Relaxed structures: ZrPbSi2O8

In ZrPbSi2O8 at 7.5 GPa, every Zr atom was replaced by Hf or W. Each began in the structure of ZrPbSi2O8, and the atoms and the lattice relaxed at 7.5 GPa within its symmetry.

HfPbSi2O8 (Pmmm), at 7.5 GPa, relaxed in PBE (VASP):
{"group": "Pmmm", "cell": {"a": 2.997, "b": 6.463, "c": 6.585}, "sites": [["Hf", "1g", 0, 0.5, 0.5], ["O", "2m", 0, 0.2685, 0], ["O", "2n", 0, 0.1752, 0.5], ["O", "2s", 0.5, 0, 0.1909], ["O", "2t", 0.5, 0.5, 0.3065], ["Pb", "1f", 0.5, 0.5, 0], ["Si", "1a", 0, 0, 0], ["Si", "1d", 0.5, 0, 0.5]]}

WPbSi2O8 (Pmmm), at 7.5 GPa, relaxed in PBE (VASP):
{"group": "Pmmm", "cell": {"a": 2.983, "b": 6.422, "c": 6.584}, "sites": [["O", "2m", 0, 0.261, 0], ["O", "2n", 0, 0.1803, 0.5], ["O", "2s", 0.5, 0, 0.2005], ["O", "2t", 0.5, 0.5, 0.3132], ["Pb", "1f", 0.5, 0.5, 0], ["Si", "1a", 0, 0, 0], ["Si", "1d", 0.5, 0, 0.5], ["W", "1g", 0, 0.5, 0.5]]}
